Relaxed structures: LaAlO3

Films of LaAlO3 with (11-20) faces were cut to different thicknesses. Each has the bulk's composition, and bare surfaces. The in-plane lattice was held at the bulk's, and all atoms relaxed.

The (11-20) surface of LaAlO3 (R-3c), 5.4 Å film, relaxed in PBE (VASP):
20
Lattice="5.3926 0 0 -0.0366 7.6392 0 0 0 18.1989" pbc="T T F"
O 4.279 0 6.781
O 1.096 3.82 6.781
La -0.009 1.91 7.592
La -0.027 5.729 7.587
O 2.687 1.91 7.883
O 2.669 5.729 7.888
Al 2.48 3.821 7.966
Al 2.858 7.638 7.966
O 4.243 3.821 8.618
O 1.095 7.638 8.618
O 1.547 3.821 9.581
O 3.791 7.638 9.581
Al 5.176 3.821 10.233
Al 0.162 7.638 10.233
O -0.009 1.91 10.316
O -0.027 5.729 10.311
La 2.687 1.91 10.607
La 2.669 5.729 10.612
O 1.582 0 11.418
O 3.792 3.82 11.418

The (11-20) surface of LaAlO3 (R-3c), 8.1 Å film, relaxed in PBE (VASP):
30
Lattice="5.3926 0 0 -0.0366 7.6392 0 0 0 20.9043" pbc="T T F"
O 4.356 0 6.75
O 1.018 3.82 6.75
La -0.009 1.91 7.649
La -0.027 5.729 7.648
O 2.687 1.91 7.743
O 2.669 5.729 7.75
Al 2.479 3.821 7.854
Al 2.859 7.638 7.854
O 1.185 0 8.748
O 4.19 3.819 8.748
O 3.853 0.001 9.422
O 1.521 3.818 9.422
La 2.687 1.91 10.449
O -0.027 5.729 10.449
Al 0 0 10.452
O -0.009 1.91 10.455
Al -0.018 3.82 10.452
La 2.669 5.729 10.456
O 3.835 3.821 11.482
O 1.503 7.638 11.482
O 4.208 0 12.156
O 1.166 3.82 12.156
Al 2.497 0.001 13.051
Al 2.877 3.819 13.051
O 2.687 1.91 13.155
O 2.669 5.729 13.162
La -0.009 1.91 13.256
La -0.027 5.729 13.256
O 1.037 0 14.154
O 4.338 3.819 14.154

The (11-20) surface of LaAlO3 (R-3c), 10.8 Å film, relaxed in PBE (VASP):
40
Lattice="5.3926 0 0 -0.0366 7.6392 0 0 0 23.6097" pbc="T T F"
O 1.007 3.821 6.747
O 4.331 7.637 6.747
La -0.009 1.91 7.653
O 2.687 1.91 7.729
La -0.027 5.729 7.654
O 2.669 5.729 7.745
Al 2.903 0.001 7.851
Al 2.471 3.819 7.851
O 1.196 0.003 8.774
O 4.178 3.816 8.774
O 3.859 0.005 9.406
O 1.515 3.814 9.406
Al 0.02 0 10.439
O -0.009 1.91 10.444
Al 5.355 3.82 10.439
O -0.027 5.729 10.426
La 2.687 1.91 10.463
La 2.669 5.729 10.464
O 3.818 3.825 11.562
O 1.52 7.633 11.562
O 1.121 3.825 12.048
O 4.216 7.633 12.048
La -0.009 1.91 13.147
La -0.027 5.729 13.146
Al 2.716 0 13.171
O 2.687 1.91 13.166
Al 2.658 3.82 13.171
O 2.669 5.729 13.184
O 1.163 0.005 14.204
O 4.211 3.814 14.204
O 3.892 0.003 14.835
O 1.482 3.817 14.835
Al 0.207 0.001 15.758
Al 5.167 3.819 15.758
O -0.009 1.91 15.88
O -0.027 5.729 15.865
La 2.687 1.91 15.957
La 2.669 5.729 15.955
O 3.703 3.821 16.863
O 1.635 7.637 16.863
